Y3CuAl3Sn2 (P-62m)

Y3CuAl3Sn2 was derived from Y3CoAl3Sn2 (P-62m) by replacing Co by Cu.

How was it computed?
The geometry is from r2SCAN (our DFT code, 500 eV cutoff) under symmetry constraints. Values from the hybrid HSE06 (our DFT code) and PBEsol (our DFT code) follow a separate relaxation.

Computing times, on virtual CPUs of a shared AMD EPYC server
Method | k-points | One run
r2SCAN (our DFT code) | 5×5×7 | 51 s on 1 CPU
PBEsol (our DFT code) | 5×5×7 | 25 s on 1 CPU
MS2 (VASP) | 5×5×7 | not given
MS-B86bl (VASP) | 5×5×7 | not given
HSE06 (our DFT code) | 5×5×7 | 58 s on 4 CPUs
HSE12s (our DFT code) | 5×5×7 | 55 s on 4 CPUs
One run is the wall time to compute the 9-atom cell from scratch, at fixed geometry with those k-points, plus any analysis of its bands, orbitals and charges, which differs between methods.

The resistivity is only the part that phonons cause in a perfect, ordered crystal, by the Boltzmann equation with harmonic phonons and no thermal expansion. In tests, half of 74 compounds measured 1.1 to 2 times r2SCAN's value, or 1.2 to 2.1 times PBEsol's, in part from their defects. A quarter measured more, carbides often several times as much, and a few about a third less than was computed. The mean over directions is the inverse of the mean conductivity, and is near a polycrystal's value. HSE06 tends to make a metal's bands too wide and its moments too large, so a GGA is often nearer to measurement.

What does the calculation predict?
Formation energy (eV/atom): r2SCAN gives −0.633, HSE06 gives −0.648, PBEsol gives −0.618
Volume per atom (Å³): r2SCAN gives 21.83, HSE06 gives 21.86, PBEsol gives 21.25
Resistivity from phonons at 300 K (mean over directions), in μΩ cm: r2SCAN gives 30.2, PBEsol gives 30.6
Bulk modulus (GPa): HSE06 gives 76, PBEsol gives 80

It has no band gap in r2SCAN. It has none in HSE06 or HSE12s either.

What is known of its stability?
At 0 K, r2SCAN finds no imaginary vibration in a supercell of 108 atoms.

Where are the atoms?
{"space_group": "P-62m (No. 189)", "abc_angstrom": [7.296, 7.296, 4.262], "angles": [90, 90, 120], "sites": [["Al", "3g", 0, 0.7792, 0.5], ["Cu", "1a", 0, 0, 0], ["Y", "3f", 0, 0.3864, 0], ["Sn", "2d", 0.3333, 0.6667, 0.5]]}